Computed properties of Ru2Co2PtAl5 (P4mm)

The starting structure is that of RuAl (Pm-3m), with 1/5 of the Ru replaced by Pt and 2/5 of the Ru replaced by Co in one ordered arrangement.

PBE: plane-wave DFT (VASP), gave the structure
MACE-MPA-0: machine-learned potential, relaxed for itself

Computing times, on virtual CPUs of a shared server
Method | k-points | One run
PBE (VASP) | 12×12×3 | 3.2 min on 4 CPUs
MACE-MPA-0 | n/a | under 1 s on 1 CPU
One run is the wall time to compute the 10-atom cell from scratch, at fixed geometry with those k-points, plus any analysis of its bands, orbitals and charges, which differs between methods.

The density of states is a broadened average over interpolated bands, and can be 20% or more from the value at the Fermi level itself. The spins were started parallel, and another order may lie lower.

{"space_group": "P4mm (No. 99)", "abc_angstrom": [2.985, 2.985, 14.631], "angles": [90, 90, 90], "sites": [["Al", "1a", 0, 0, 0.013], ["Al", "1a", 0, 0, 0.2009], ["Al", "1a", 0, 0, 0.4018], ["Al", "1a", 0, 0, 0.5938], ["Al", "1a", 0, 0, 0.7908], ["Co", "1b", 0.5, 0.5, 0.1013], ["Co", "1b", 0.5, 0.5, 0.4983], ["Ru", "1b", 0.5, 0.5, 0.3004], ["Ru", "1b", 0.5, 0.5, 0.6956], ["Pt", "1b", 0.5, 0.5, 0.9041]]}

Property | PBE | MACE-MPA-0
Formation energy (eV/atom) | −0.705 | −0.714
Spin moment per atom (μB) | 0.03 | n/a
Volume per atom (Å³) | 13.04 | 13.01
Bulk modulus (GPa) | n/a | 193
Density of states at E_F (states/eV per atom) | 0.42 | n/a

It has no band gap in PBE, and the states at the Fermi level are mainly Co d and Ru d.

At 0 K, MACE-MPA-0 finds no imaginary vibration in a supercell of 40 atoms.